Relaxed structures: CaPtCuGa2

Films of CaPtCuGa2 with (100) faces were cut to different thicknesses. Each has the bulk's composition, and bare surfaces. Indices refer to the conventional cell of the ordered crystal (P4/nmm). The in-plane lattice was held at the bulk's, and all atoms relaxed.

CaPtCuGa2 (P4/nmm), relaxed in PBEsol:
{"group": "P4/nmm", "origin": 2, "cell": {"a": 4.267, "c": 9.888}, "sites": [["Ca", "2c", 0.25, 0.25, 0.7566], ["Cu", "2a", 0.25, 0.75, 0], ["Ga", "2b", 0.25, 0.75, 0.5], ["Ga", "2c", 0.25, 0.25, 0.1143], ["Pt", "2c", 0.25, 0.25, 0.3628]]}

The (100) surface of CaPtCuGa2 (P4/nmm), 4.3 Å film, relaxed in r2SCAN:
10
Lattice="4.2965 0 0 0 9.8999 0 0 0 15.1332" pbc="T T F"
Ga 0 1.112 6.195
Ca 0 7.868 6.167
Cu 2.148 0.066 6.778
Ga 2.148 4.34 6.81
Pt 0 3.239 7.423
Pt 2.148 6.661 7.711
Ga 0 5.56 8.323
Cu 0 9.834 8.355
Ga 2.148 8.788 8.938
Ca 2.148 2.032 8.966

The (100) surface of CaPtCuGa2 (P4/nmm), 4.3 Å film, relaxed in PBEsol:
10
Lattice="4.2666 0 0 0 9.8917 0 0 0 15.1332" pbc="T T F"
Ga 0 1.132 6.194
Ca 0 7.893 6.152
Cu 2.133 0.054 6.783
Ga 2.133 4.318 6.835
Pt 0 3.22 7.483
Pt 2.133 6.671 7.65
Ga 0 5.574 8.298
Cu 0 9.838 8.351
Ga 2.133 8.759 8.939
Ca 2.133 1.999 8.981

The (100) surface of CaPtCuGa2 (P4/nmm), 6.4 Å film, relaxed in r2SCAN:
15
Lattice="4.2965 0 0 0 9.8999 0 0 0 17.2664" pbc="T T F"
Ga 0 1.146 6.396
Ga 2.148 4.868 6.431
Pt 0 3.603 6.536
Cu 2.148 0.12 6.709
Ca 0 7.457 6.693
Cu 0 0.017 8.633
Ca 2.148 2.497 8.633
Ga 0 4.906 8.633
Pt 2.148 6.251 8.633
Ga 2.148 8.703 8.633
Cu 2.148 0.12 10.558
Ca 0 7.457 10.573
Pt 0 3.603 10.731
Ga 2.148 4.868 10.836
Ga 0 1.146 10.871

The (100) surface of CaPtCuGa2 (P4/nmm), 6.4 Å film, relaxed in PBEsol:
15
Lattice="4.2666 0 0 0 9.8917 0 0 0 17.2664" pbc="T T F"
Ga 0 1.146 6.393
Ga 2.133 4.861 6.444
Pt 0 3.593 6.544
Cu 2.133 0.114 6.709
Ca 0 7.461 6.728
Cu 0 0.021 8.633
Ca 2.133 2.489 8.633
Ga 0 4.9 8.633
Pt 2.133 6.255 8.633
Ga 2.133 8.7 8.633
Ca 0 7.461 10.539
Cu 2.133 0.114 10.557
Pt 0 3.593 10.722
Ga 2.133 4.861 10.822
Ga 0 1.146 10.873

The (100) surface of CaPtCuGa2 (P4/nmm), 8.5 Å film, relaxed in r2SCAN:
20
Lattice="4.2965 0 0 0 9.8999 0 0 0 19.3995" pbc="T T F"
Ga 0 1.263 6.177
Pt 0 3.702 6.55
Ga 2.148 4.956 6.453
Cu 2.148 0.208 6.75
Ca 0 7.512 6.727
Cu 0 0.078 8.283
Ca 2.148 2.487 8.602
Pt 2.148 6.384 8.618
Ga 0 4.977 8.691
Ga 2.148 8.896 8.834
Ga 0 1.004 10.565
Ga 2.148 4.922 10.709
Pt 0 3.516 10.781
Ca 0 7.413 10.798
Cu 2.148 9.822 11.117
Cu 0 9.692 12.65
Ca 2.148 2.388 12.672
Pt 2.148 6.197 12.85
Ga 0 4.943 12.947
Ga 2.148 8.637 13.222

The (100) surface of CaPtCuGa2 (P4/nmm), 8.5 Å film, relaxed in PBEsol:
20
Lattice="4.2666 0 0 0 9.8917 0 0 0 19.3995" pbc="T T F"
Ga 0 1.281 6.159
Ga 2.133 4.965 6.503
Pt 0 3.704 6.576
Cu 2.133 0.201 6.759
Ca 0 7.512 6.777
Cu 0 0.086 8.249
Ca 2.133 2.482 8.59
Pt 2.133 6.415 8.645
Ga 0 4.99 8.706
Ga 2.133 8.92 8.868
Ga 0 0.972 10.531
Ga 2.133 4.902 10.693
Pt 0 3.477 10.754
Ca 0 7.41 10.809
Cu 2.133 9.805 11.151
Ca 2.133 2.379 12.623
Cu 0 9.691 12.641
Pt 2.133 6.188 12.823
Ga 0 4.927 12.897
Ga 2.133 8.611 13.241
